Relaxed structures: Cs2InBiBrCl5

In Cs2InBiBrCl5, every Bi atom was replaced by Sc, Y or Sb. Each began in the structure of Cs2InBiBrCl5, and the atoms and the lattice relaxed within its symmetry.

Cs2InYBrCl5 (I4mm), held on the lattice of Cs2InBiBrCl5, relaxed in PBE (Quantum ESPRESSO):
{"group": "I4mm", "cell": {"a": 8.126, "c": 11.843}, "sites": [["Br", "2a", 0, 0, 0.7703], ["Cl", "2a", 0, 0, 0.2329], ["Cl", "8c", 0.2301, 0.2301, 0.0145], ["Cs", "4b", 0, 0.5, 0.2184], ["In", "2a", 0, 0, 0.4929], ["Y", "2a", 0, 0, 0.0091]]}
